Relaxed structures: InGaAl2Sb4

One point defect at a time was put into InGaAl2Sb4: In-on-Al antisite; Ga-on-Al antisite. The perfect cell has 32 atoms. Its lattice was held, and the atoms relaxed.

InGaAl2Sb4 (I-42m), relaxed in r2SCAN (VASP):
{"group": "I-42m", "cell": {"a": 6.269, "c": 12.479}, "sites": [["Al", "4d", 0, 0.5, 0.25], ["Ga", "2b", 0, 0, 0.5], ["In", "2a", 0, 0, 0], ["Sb", "8i", 0.2387, 0.2387, 0.6289]]}

InGaAl2Sb4 (I-42m), relaxed in LDA (CP2K):
{"group": "I-42m", "cell": {"a": 6.186, "c": 12.307}, "sites": [["Al", "4d", 0, 0.5, 0.25], ["Ga", "2b", 0, 0, 0.5], ["In", "2a", 0, 0, 0], ["Sb", "8i", 0.2388, 0.2388, 0.629]]}

A neutral In-on-Al antisite in InGaAl2Sb4 (I-42m), 32-atom cell, relaxed in r2SCAN (VASP):
{"group": "I-4", "cell": {"a": 8.866, "c": 24.958}, "sites": [["Al", "2a", 0, 0, 0], ["Al", "2b", 0, 0, 0.5], ["Al", "2c", 0, 0.5, 0.25], ["Al", "4e", 0, 0, 0.2497], ["Al", "4f", 0, 0.5, 0.5019], ["Ga", "8g", 0.247, 0.2523, 0.3759], ["In", "2d", 0, 0.5, 0.75], ["In", "8g", 0.2474, 0.7481, 0.3758], ["Sb", "8g", 0.0111, 0.7476, 0.0591], ["Sb", "8g", 0.0114, 0.7514, 0.5611], ["Sb", "8g", 0.0115, 0.2501, 0.3102], ["Sb", "8g", 0.0117, 0.2405, 0.8138]]}

A neutral In-on-Al antisite in InGaAl2Sb4 (I-42m), 32-atom cell, relaxed in PBEsol (VASP):
{"group": "I-4", "cell": {"a": 8.835, "c": 24.862}, "sites": [["Al", "2a", 0, 0, 0], ["Al", "2b", 0, 0, 0.5], ["Al", "2c", 0, 0.5, 0.25], ["Al", "4e", 0, 0, 0.2498], ["Al", "4f", 0, 0.5, 0.5019], ["Ga", "8g", 0.247, 0.2522, 0.376], ["In", "2d", 0, 0.5, 0.75], ["In", "8g", 0.2474, 0.748, 0.3758], ["Sb", "8g", 0.0111, 0.7476, 0.0592], ["Sb", "8g", 0.0112, 0.7515, 0.5612], ["Sb", "8g", 0.0114, 0.2501, 0.3104], ["Sb", "8g", 0.0117, 0.2409, 0.8139]]}

A neutral In-on-Al antisite in InGaAl2Sb4 (I-42m), 32-atom cell, relaxed in LDA (CP2K):
{"group": "I-4", "cell": {"a": 8.748, "c": 24.615}, "sites": [["Al", "2a", 0, 0, 0], ["Al", "2b", 0, 0, 0.5], ["Al", "2c", 0, 0.5, 0.25], ["Al", "4e", 0, 0, 0.2498], ["Al", "4f", 0, 0.5, 0.5019], ["Ga", "8g", 0.247, 0.2522, 0.376], ["In", "2d", 0, 0.5, 0.75], ["In", "8g", 0.2473, 0.7482, 0.3758], ["Sb", "8g", 0.0111, 0.7476, 0.059], ["Sb", "8g", 0.0113, 0.7514, 0.561], ["Sb", "8g", 0.0114, 0.2501, 0.3102], ["Sb", "8g", 0.0116, 0.2405, 0.8138]]}

A neutral Ga-on-Al antisite in InGaAl2Sb4 (I-42m), 32-atom cell, relaxed in r2SCAN (VASP):
{"group": "I-4", "cell": {"a": 8.866, "c": 24.958}, "sites": [["Al", "2a", 0, 0, 0], ["Al", "2b", 0, 0, 0.5], ["Al", "2c", 0, 0.5, 0.25], ["Al", "4e", 0, 0, 0.2501], ["Al", "4f", 0, 0.5, 0.0003], ["Ga", "2d", 0, 0.5, 0.75], ["Ga", "8g", 0.2493, 0.7494, 0.6252], ["In", "8g", 0.2497, 0.25, 0.6249], ["Sb", "8g", 0.0107, 0.2508, 0.8104], ["Sb", "8g", 0.0113, 0.25, 0.3106], ["Sb", "8g", 0.0114, 0.7498, 0.5604], ["Sb", "8g", 0.0117, 0.7504, 0.0607]]}

A neutral Ga-on-Al antisite in InGaAl2Sb4 (I-42m), 32-atom cell, relaxed in PBEsol (VASP):
{"group": "I-4", "cell": {"a": 8.835, "c": 24.862}, "sites": [["Al", "2a", 0, 0, 0], ["Al", "2b", 0, 0, 0.5], ["Al", "2c", 0, 0.5, 0.25], ["Al", "4e", 0, 0, 0.2501], ["Al", "4f", 0, 0.5, 0.0003], ["Ga", "2d", 0, 0.5, 0.75], ["Ga", "8g", 0.2492, 0.7493, 0.6252], ["In", "8g", 0.2497, 0.2501, 0.625], ["Sb", "8g", 0.0106, 0.2512, 0.8104], ["Sb", "8g", 0.0113, 0.7498, 0.5605], ["Sb", "8g", 0.0114, 0.2499, 0.3107], ["Sb", "8g", 0.0116, 0.7505, 0.0609]]}

A neutral Ga-on-Al antisite in InGaAl2Sb4 (I-42m), 32-atom cell, relaxed in LDA (CP2K):
{"group": "I-4", "cell": {"a": 8.748, "c": 24.615}, "sites": [["Al", "2a", 0, 0, 0], ["Al", "2b", 0, 0, 0.5], ["Al", "2c", 0, 0.5, 0.25], ["Al", "4e", 0, 0, 0.2501], ["Al", "4f", 0, 0.5, 0.0002], ["Ga", "2d", 0, 0.5, 0.75], ["Ga", "8g", 0.2495, 0.7496, 0.6252], ["In", "8g", 0.2496, 0.2501, 0.625], ["Sb", "8g", 0.0108, 0.2508, 0.8104], ["Sb", "8g", 0.0112, 0.2499, 0.3105], ["Sb", "8g", 0.0114, 0.7499, 0.5604], ["Sb", "8g", 0.0114, 0.7503, 0.0607]]}
